Orthorhombic Ti3NiAl6 from first principles

This crystal was derived from Cu2Al3 (I4/mmm; itself made from Al by substitution) by replacing Cu by Ti, then replacing 25% of the Ti by Ni in an ordered pattern.

How was it computed?
The geometry is from r2SCAN (VASP, 450 eV cutoff) under symmetry constraints. Values from PBEsol (VASP) and the machine-learned potential MACE-MPA-0 follow a separate relaxation.

Computing times, on virtual CPUs of a shared Intel Xeon server
Method | k-points | One run
r2SCAN (VASP) | 8×8×8 | not given
r2SCAN (GPAW) | 8×8×8 | 16 min on 8 CPUs
PBEsol (VASP) | 8×8×8 | not given
MVS (VASP) | 8×8×8 | not given
MACE-MPA-0 | n/a | under 1 s on 1 CPU
One run is the wall time to compute the 10-atom cell from scratch, at fixed geometry with those k-points, plus any analysis of its bands, orbitals and charges, which differs between methods.

The properties listed below are for a state with no moment on Ni. The density of states is a broadened average over interpolated bands, and can be 20% or more from the value at the Fermi level itself.

What does the calculation predict?
Formation energy (eV/atom): r2SCAN gives −0.336, PBEsol gives −0.317, MACE-MPA-0 gives −0.320
Volume per atom (Å³): r2SCAN gives 15.21, PBEsol gives 15.10, MACE-MPA-0 gives 15.28
Bulk modulus (GPa): MACE-MPA-0 gives 122
Density of states within 0.4 eV of E_F (states/eV per atom): r2SCAN gives 0.69, PBEsol gives 0.75

It has no band gap in r2SCAN, and the states at the Fermi level are mainly Ti d and Ni d.

What is known of its stability?
At 0 K, MACE-MPA-0 finds no imaginary vibration in a supercell of 40 atoms.

Where are the atoms?
The crystal is orthorhombic, Amm2 (No. 38), with a = 3.966 Å, b = 3.986 Å, c = 19.247 Å. Its sites are Al 2a (0, 0, 0.9921), 2b (1/2, 0, 0.4918), 2b (1/2, 0, 0.3085), 2a (0, 0, 0.8070), 2a (0, 0, 0.1999), 2b (1/2, 0, 0.7032); Ni 2a (0, 0, 0.4017); Ti 2b (1/2, 0, 0.8980), 2b (1/2, 0, 0.0952), 2a (0, 0, 0.6026).